Relaxed structures: MgIrGe

Films of MgIrGe were cut with (001) or (100) faces. Each has the bulk's composition, and bare surfaces. Indices refer to the conventional cell of the ordered crystal (P4/nmm). The in-plane lattice was held at the bulk's, and all atoms relaxed.

MgIrGe (P4/nmm), relaxed in PBEsol:
{"group": "P4/nmm", "origin": 2, "cell": {"a": 4.08, "c": 6.13}, "sites": [["Ge", "2c", 0.25, 0.25, 0.2423], ["Ir", "2a", 0.25, 0.75, 0], ["Mg", "2c", 0.25, 0.25, 0.687]]}

The (001) surface of MgIrGe (P4/nmm), 12.3 Å film, relaxed in r2SCAN:
12
Lattice="4.102 0 0 0 4.102 0 0 0 22.966" pbc="T T F"
Mg 0 2.051 6.624
Ge 2.051 0 6.905
Ir 0 0 8.447
Ir 2.051 2.051 8.447
Ge 0 2.051 9.925
Mg 2.051 0 10.315
Mg 0 2.051 12.651
Ge 2.051 0 13.041
Ir 0 0 14.519
Ir 2.051 2.051 14.519
Ge 0 2.051 16.061
Mg 2.051 0 16.342

The (001) surface of MgIrGe (P4/nmm), 12.3 Å film, relaxed in PBEsol:
12
Lattice="4.0802 0 0 0 4.0802 0 0 0 22.966" pbc="T T F"
Mg 0 2.04 6.577
Ge 2.04 0 6.9
Ir 0 0 8.444
Ir 2.04 2.04 8.444
Ge 0 2.04 9.924
Mg 2.04 0 10.33
Mg 0 2.04 12.636
Ge 2.04 0 13.042
Ir 0 0 14.522
Ir 2.04 2.04 14.522
Ge 0 2.04 16.066
Mg 2.04 0 16.389

The (100) surface of MgIrGe (P4/nmm), 12.2 Å film, relaxed in r2SCAN:
18
Lattice="4.102 0 0 0 6.1118 0 0 0 23.2012" pbc="T T F"
Ge 2.051 4.889 6.046
Mg 2.051 1.664 6.153
Ir 0 6.005 6.556
Mg 0 4.175 8.443
Ge 0 1.419 8.467
Ir 2.051 6.108 8.556
Mg 2.051 1.892 10.525
Ge 2.051 4.651 10.566
Ir 0 6.085 10.587
Ir 2.051 0.027 12.614
Ge 0 1.46 12.635
Mg 0 4.22 12.677
Ir 0 0.004 14.646
Ge 2.051 4.693 14.735
Mg 2.051 1.937 14.758
Ir 2.051 0.106 16.645
Mg 0 4.448 17.048
Ge 0 1.223 17.155

The (100) surface of MgIrGe (P4/nmm), 12.2 Å film, relaxed in PBEsol:
18
Lattice="4.0802 0 0 0 6.1299 0 0 0 23.2012" pbc="T T F"
Ge 2.04 4.881 6.144
Mg 2.04 1.765 6.264
Ir 0 6.062 6.591
Mg 0 4.181 8.449
Ge 0 1.447 8.508
Ir 2.04 6.125 8.573
Mg 2.04 1.917 10.548
Ge 2.04 4.656 10.578
Ir 0 6.1 10.588
Ir 2.04 0.03 12.613
Ge 0 1.474 12.623
Mg 0 4.213 12.653
Ir 0 0.005 14.628
Ge 2.04 4.683 14.694
Mg 2.04 1.948 14.752
Ir 2.04 0.068 16.611
Mg 0 4.365 16.938
Ge 0 1.249 17.057
